Relaxed structures: In4Se3S

One point defect at a time was put into In4Se3S: S vacancy; Se vacancy (site 1 of 3); Se vacancy (site 2 of 3). The perfect cell has 48 atoms. Its lattice was held, and the atoms relaxed.

In4Se3S (P-3m1), relaxed in r2SCAN+D3(BJ):
{"group": "P-3m1", "cell": {"a": 3.985, "c": 33.549}, "sites": [["In", "2d", "1/3", "2/3", 0.0856], ["In", "2d", "1/3", "2/3", 0.1686], ["In", "2d", "1/3", "2/3", 0.5771], ["In", "2d", "1/3", "2/3", 0.6603], ["S", "2d", "1/3", "2/3", 0.4555], ["Se", "2d", "1/3", "2/3", 0.3015], ["Se", "2d", "1/3", "2/3", 0.7931], ["Se", "2d", "1/3", "2/3", 0.9526]]}

In4Se3S (P-3m1), relaxed in rVV10:
{"group": "P-3m1", "cell": {"a": 4.069, "c": 33.436}, "sites": [["In", "2d", "1/3", "2/3", 0.0848], ["In", "2d", "1/3", "2/3", 0.1695], ["In", "2d", "1/3", "2/3", 0.5761], ["In", "2d", "1/3", "2/3", 0.661], ["S", "2d", "1/3", "2/3", 0.4569], ["Se", "2d", "1/3", "2/3", 0.2998], ["Se", "2d", "1/3", "2/3", 0.7913], ["Se", "2d", "1/3", "2/3", 0.9544]]}

In4Se3S (P-3m1), relaxed in r2SCAN+rVV10:
{"group": "P-3m1", "cell": {"a": 3.981, "c": 33.509}, "sites": [["In", "2d", "1/3", "2/3", 0.0855], ["In", "2d", "1/3", "2/3", 0.1686], ["In", "2d", "1/3", "2/3", 0.5771], ["In", "2d", "1/3", "2/3", 0.6604], ["S", "2d", "1/3", "2/3", 0.4557], ["Se", "2d", "1/3", "2/3", 0.3011], ["Se", "2d", "1/3", "2/3", 0.7929], ["Se", "2d", "1/3", "2/3", 0.9529]]}

A neutral S vacancy in In4Se3S (P-3m1), 48-atom cell, relaxed in r2SCAN+D3(BJ):
{"group": "P31m", "cell": {"a": 6.902, "c": 33.549}, "sites": [["In", "1a", 0, 0, 0.3425], ["In", "1a", 0, 0, 0.4253], ["In", "1a", 0, 0, 0.829], ["In", "1a", 0, 0, 0.9123], ["In", "2b", "1/3", "2/3", 0.3454], ["In", "2b", "1/3", "2/3", 0.4291], ["In", "2b", "1/3", "2/3", 0.8296], ["In", "2b", "1/3", "2/3", 0.9128], ["In", "3c", 0, 0.6668, 0.1701], ["In", "3c", 0, 0.6668, 0.0869], ["In", "3c", 0, 0.6845, 0.6547], ["In", "3c", 0, 0.7119, 0.5702], ["S", "2b", "1/3", "2/3", 0.5457], ["S", "3c", 0, 0.673, 0.4605], ["Se", "1a", 0, 0, 0.0486], ["Se", "1a", 0, 0, 0.2086], ["Se", "1a", 0, 0, 0.6992], ["Se", "2b", "1/3", "2/3", 0.0487], ["Se", "2b", "1/3", "2/3", 0.2085], ["Se", "2b", "1/3", "2/3", 0.6898], ["Se", "3c", 0, 0.6627, 0.3062], ["Se", "3c", 0, 0.6654, 0.7911], ["Se", "3c", 0, 0.6674, 0.9511]]}

A neutral S vacancy in In4Se3S (P-3m1), 48-atom cell, relaxed in rVV10:
{"group": "P31m", "cell": {"a": 7.047, "c": 33.436}, "sites": [["In", "1a", 0, 0, 0.3414], ["In", "1a", 0, 0, 0.4259], ["In", "1a", 0, 0, 0.8275], ["In", "1a", 0, 0, 0.9127], ["In", "2b", "1/3", "2/3", 0.3454], ["In", "2b", "1/3", "2/3", 0.4311], ["In", "2b", "1/3", "2/3", 0.8282], ["In", "2b", "1/3", "2/3", 0.9133], ["In", "3c", 0, 0.6668, 0.1712], ["In", "3c", 0, 0.6669, 0.0861], ["In", "3c", 0, 0.6853, 0.655], ["In", "3c", 0, 0.7145, 0.5681], ["S", "2b", "1/3", "2/3", 0.5454], ["S", "3c", 0, 0.6754, 0.4626], ["Se", "1a", 0, 0, 0.0467], ["Se", "1a", 0, 0, 0.2107], ["Se", "1a", 0, 0, 0.7011], ["Se", "2b", "1/3", "2/3", 0.0468], ["Se", "2b", "1/3", "2/3", 0.2106], ["Se", "2b", "1/3", "2/3", 0.691], ["Se", "3c", 0, 0.6614, 0.3049], ["Se", "3c", 0, 0.6651, 0.7887], ["Se", "3c", 0, 0.6676, 0.9525]]}

A neutral S vacancy in In4Se3S (P-3m1), 48-atom cell, relaxed in r2SCAN+rVV10:
{"group": "P31m", "cell": {"a": 6.896, "c": 33.509}, "sites": [["In", "1a", 0, 0, 0.3423], ["In", "1a", 0, 0, 0.4252], ["In", "1a", 0, 0, 0.8289], ["In", "1a", 0, 0, 0.9123], ["In", "2b", "1/3", "2/3", 0.3454], ["In", "2b", "1/3", "2/3", 0.4291], ["In", "2b", "1/3", "2/3", 0.8296], ["In", "2b", "1/3", "2/3", 0.9128], ["In", "3c", 0, 0.6668, 0.1702], ["In", "3c", 0, 0.6668, 0.0869], ["In", "3c", 0, 0.6845, 0.6547], ["In", "3c", 0, 0.7121, 0.5702], ["S", "2b", "1/3", "2/3", 0.5454], ["S", "3c", 0, 0.6733, 0.4607], ["Se", "1a", 0, 0, 0.0484], ["Se", "1a", 0, 0, 0.2089], ["Se", "1a", 0, 0, 0.6994], ["Se", "2b", "1/3", "2/3", 0.0484], ["Se", "2b", "1/3", "2/3", 0.2088], ["Se", "2b", "1/3", "2/3", 0.6901], ["Se", "3c", 0, 0.6625, 0.3059], ["Se", "3c", 0, 0.6653, 0.7908], ["Se", "3c", 0, 0.6674, 0.9513]]}

A neutral Se vacancy (site 1 of 3) in In4Se3S (P-3m1), 48-atom cell, relaxed in r2SCAN+D3(BJ):
{"group": "P31m", "cell": {"a": 6.902, "c": 33.549}, "sites": [["In", "1a", 0, 0, 0.3411], ["In", "1a", 0, 0, 0.4246], ["In", "1a", 0, 0, 0.8296], ["In", "1a", 0, 0, 0.9125], ["In", "2b", "1/3", "2/3", 0.3406], ["In", "2b", "1/3", "2/3", 0.4238], ["In", "2b", "1/3", "2/3", 0.8278], ["In", "2b", "1/3", "2/3", 0.911], ["In", "3c", 0, 0.6667, 0.0847], ["In", "3c", 0, 0.6667, 0.1678], ["In", "3c", 0, 0.6788, 0.5805], ["In", "3c", 0, 0.7169, 0.6647], ["S", "1a", 0, 0, 0.5432], ["S", "2b", "1/3", "2/3", 0.5504], ["S", "3c", 0, 0.6653, 0.4567], ["Se", "1a", 0, 0, 0.0463], ["Se", "1a", 0, 0, 0.2061], ["Se", "2b", "1/3", "2/3", 0.0463], ["Se", "2b", "1/3", "2/3", 0.2061], ["Se", "2b", "1/3", "2/3", 0.6971], ["Se", "3c", 0, 0.6647, 0.9498], ["Se", "3c", 0, 0.6675, 0.3024], ["Se", "3c", 0, 0.67, 0.79]]}

A neutral Se vacancy (site 1 of 3) in In4Se3S (P-3m1), 48-atom cell, relaxed in rVV10:
{"group": "P31m", "cell": {"a": 7.047, "c": 33.436}, "sites": [["In", "1a", 0, 0, 0.3406], ["In", "1a", 0, 0, 0.4259], ["In", "1a", 0, 0, 0.8288], ["In", "1a", 0, 0, 0.9135], ["In", "2b", "1/3", "2/3", 0.3399], ["In", "2b", "1/3", "2/3", 0.425], ["In", "2b", "1/3", "2/3", 0.8266], ["In", "2b", "1/3", "2/3", 0.9118], ["In", "3c", 0, 0.6667, 0.0838], ["In", "3c", 0, 0.6668, 0.1688], ["In", "3c", 0, 0.6778, 0.5794], ["In", "3c", 0, 0.7168, 0.6658], ["S", "1a", 0, 0, 0.5418], ["S", "2b", "1/3", "2/3", 0.5486], ["S", "3c", 0, 0.6649, 0.4584], ["Se", "1a", 0, 0, 0.0444], ["Se", "1a", 0, 0, 0.2081], ["Se", "2b", "1/3", "2/3", 0.0445], ["Se", "2b", "1/3", "2/3", 0.2081], ["Se", "2b", "1/3", "2/3", 0.6991], ["Se", "3c", 0, 0.6643, 0.9515], ["Se", "3c", 0, 0.6676, 0.3008], ["Se", "3c", 0, 0.6707, 0.7879]]}

A neutral Se vacancy (site 1 of 3) in In4Se3S (P-3m1), 48-atom cell, relaxed in r2SCAN+rVV10:
{"group": "P31m", "cell": {"a": 6.896, "c": 33.509}, "sites": [["In", "1a", 0, 0, 0.3413], ["In", "1a", 0, 0, 0.4248], ["In", "1a", 0, 0, 0.8294], ["In", "1a", 0, 0, 0.9123], ["In", "2b", "1/3", "2/3", 0.3407], ["In", "2b", "1/3", "2/3", 0.424], ["In", "2b", "1/3", "2/3", 0.8275], ["In", "2b", "1/3", "2/3", 0.9108], ["In", "3c", 0, 0.6667, 0.0845], ["In", "3c", 0, 0.6668, 0.1677], ["In", "3c", 0, 0.6788, 0.5808], ["In", "3c", 0, 0.7171, 0.665], ["S", "1a", 0, 0, 0.5433], ["S", "2b", "1/3", "2/3", 0.5504], ["S", "3c", 0, 0.6652, 0.4571], ["Se", "1a", 0, 0, 0.0459], ["Se", "1a", 0, 0, 0.2062], ["Se", "2b", "1/3", "2/3", 0.0459], ["Se", "2b", "1/3", "2/3", 0.2062], ["Se", "2b", "1/3", "2/3", 0.6975], ["Se", "3c", 0, 0.6645, 0.9498], ["Se", "3c", 0, 0.6675, 0.3023], ["Se", "3c", 0, 0.6702, 0.7895]]}

A neutral Se vacancy (site 2 of 3) in In4Se3S (P-3m1), 48-atom cell, relaxed in r2SCAN+D3(BJ):
{"group": "P31m", "cell": {"a": 6.902, "c": 33.549}, "sites": [["In", "1a", 0, 0, 0.0836], ["In", "1a", 0, 0, 0.1664], ["In", "1a", 0, 0, 0.5785], ["In", "1a", 0, 0, 0.6619], ["In", "2b", "1/3", "2/3", 0.0817], ["In", "2b", "1/3", "2/3", 0.165], ["In", "2b", "1/3", "2/3", 0.5781], ["In", "2b", "1/3", "2/3", 0.6613], ["In", "3c", 0, 0.2817, 0.9192], ["In", "3c", 0, 0.3176, 0.8351], ["In", "3c", 0, 0.3333, 0.4221], ["In", "3c", 0, 0.3333, 0.3388], ["S", "1a", 0, 0, 0.4547], ["S", "2b", "1/3", "2/3", 0.4547], ["S", "3c", 0, 0.3328, 0.5454], ["Se", "1a", 0, 0, 0.3004], ["Se", "1a", 0, 0, 0.7913], ["Se", "2b", "1/3", "2/3", 0.3004], ["Se", "2b", "1/3", "2/3", 0.7996], ["Se", "2b", "1/3", "2/3", 0.9512], ["Se", "3c", 0, 0.3299, 0.044], ["Se", "3c", 0, 0.3345, 0.6998], ["Se", "3c", 0, 0.3354, 0.2038]]}

A neutral Se vacancy (site 2 of 3) in In4Se3S (P-3m1), 48-atom cell, relaxed in rVV10:
{"group": "P31m", "cell": {"a": 7.047, "c": 33.436}, "sites": [["In", "1a", 0, 0, 0.0829], ["In", "1a", 0, 0, 0.1676], ["In", "1a", 0, 0, 0.5776], ["In", "1a", 0, 0, 0.6629], ["In", "2b", "1/3", "2/3", 0.0806], ["In", "2b", "1/3", "2/3", 0.1658], ["In", "2b", "1/3", "2/3", 0.5772], ["In", "2b", "1/3", "2/3", 0.6622], ["In", "3c", 0, 0.2813, 0.9204], ["In", "3c", 0, 0.3181, 0.8341], ["In", "3c", 0, 0.3332, 0.4232], ["In", "3c", 0, 0.3333, 0.338], ["S", "1a", 0, 0, 0.4563], ["S", "2b", "1/3", "2/3", 0.4563], ["S", "3c", 0, 0.3326, 0.5441], ["Se", "1a", 0, 0, 0.2986], ["Se", "1a", 0, 0, 0.7893], ["Se", "2b", "1/3", "2/3", 0.2987], ["Se", "2b", "1/3", "2/3", 0.7976], ["Se", "2b", "1/3", "2/3", 0.9531], ["Se", "3c", 0, 0.3291, 0.042], ["Se", "3c", 0, 0.3348, 0.7018], ["Se", "3c", 0, 0.3358, 0.2056]]}

A neutral Se vacancy (site 2 of 3) in In4Se3S (P-3m1), 48-atom cell, relaxed in r2SCAN+rVV10:
{"group": "P31m", "cell": {"a": 6.896, "c": 33.509}, "sites": [["In", "1a", 0, 0, 0.0834], ["In", "1a", 0, 0, 0.1664], ["In", "1a", 0, 0, 0.5786], ["In", "1a", 0, 0, 0.6621], ["In", "2b", "1/3", "2/3", 0.0815], ["In", "2b", "1/3", "2/3", 0.1648], ["In", "2b", "1/3", "2/3", 0.5782], ["In", "2b", "1/3", "2/3", 0.6616], ["In", "3c", 0, 0.2815, 0.9194], ["In", "3c", 0, 0.3177, 0.8353], ["In", "3c", 0, 0.3333, 0.4219], ["In", "3c", 0, 0.3333, 0.3385], ["S", "1a", 0, 0, 0.4548], ["S", "2b", "1/3", "2/3", 0.4548], ["S", "3c", 0, 0.3328, 0.5454], ["Se", "1a", 0, 0, 0.2999], ["Se", "1a", 0, 0, 0.7914], ["Se", "2b", "1/3", "2/3", 0.3], ["Se", "2b", "1/3", "2/3", 0.7996], ["Se", "2b", "1/3", "2/3", 0.9516], ["Se", "3c", 0, 0.3297, 0.0436], ["Se", "3c", 0, 0.3345, 0.7003], ["Se", "3c", 0, 0.3355, 0.2038]]}
